Relaxed structures: TaVN2

A uniaxial stress strained TaVN2 along [010]. Positive strain is tensile. Indices refer to the conventional cell of the ordered crystal (Imm2). On the hexagonal axes of the simpler crystal in which V and Ta aren't told apart, [010] is of the type <0001>. The atoms and the rest of the lattice relaxed, so that the only stress is the imposed one.

TaVN2 (Imm2), relaxed in PBE (VASP):
{"group": "Imm2", "cell": {"a": 2.876, "b": 11.131, "c": 4.941}, "sites": [["N", "2a", 0, 0, 0.6719], ["N", "2b", 0, 0.5, 0.6631], ["N", "4d", 0, 0.2528, 0.664], ["Ta", "4d", 0, 0.3727, 0.9986], ["V", "4d", 0, 0.1224, 0.0032]]}

TaVN2 (Imm2), -1.5% uniaxial strain along [010], relaxed in PBE (VASP):
{"group": "Imm2", "cell": {"a": 2.884, "b": 10.964, "c": 4.953}, "sites": [["N", "2a", 0, 0, 0.6722], ["N", "2b", 0, 0.5, 0.6627], ["N", "4d", 0, 0.2528, 0.664], ["Ta", "4d", 0, 0.3725, 0.9988], ["V", "4d", 0, 0.1222, 0.0031]]}

TaVN2 (Imm2), -3% uniaxial strain along [010], relaxed in PBE (VASP):
{"group": "Imm2", "cell": {"a": 2.892, "b": 10.797, "c": 4.967}, "sites": [["N", "2a", 0, 0, 0.6624], ["N", "2b", 0, 0.5, 0.6723], ["N", "4d", 0, 0.2471, 0.6639], ["Ta", "4d", 0, 0.1277, 0.9989], ["V", "4d", 0, 0.378, 0.0031]]}

TaVN2 (Imm2), -4.5% uniaxial strain along [010], relaxed in PBE (VASP):
{"group": "Imm2", "cell": {"a": 2.901, "b": 10.63, "c": 4.981}, "sites": [["N", "2a", 0, 0, 0.6725], ["N", "2b", 0, 0.5, 0.662], ["N", "4d", 0, 0.2529, 0.6639], ["Ta", "4d", 0, 0.3721, 0.9991], ["V", "4d", 0, 0.1218, 0.0031]]}

TaVN2 (Imm2), -4.5% uniaxial strain along [010], other dimensions held, relaxed in PBE (VASP):
{"group": "Imm2", "cell": {"a": 2.876, "b": 10.63, "c": 4.941}, "sites": [["N", "2a", 0, 0, 0.3265], ["N", "2b", 0, 0.5, 0.3387], ["N", "4d", 0, 0.2531, 0.3363], ["Ta", "4d", 0, 0.3722, 0.0007], ["V", "4d", 0, 0.122, 0.9971]]}
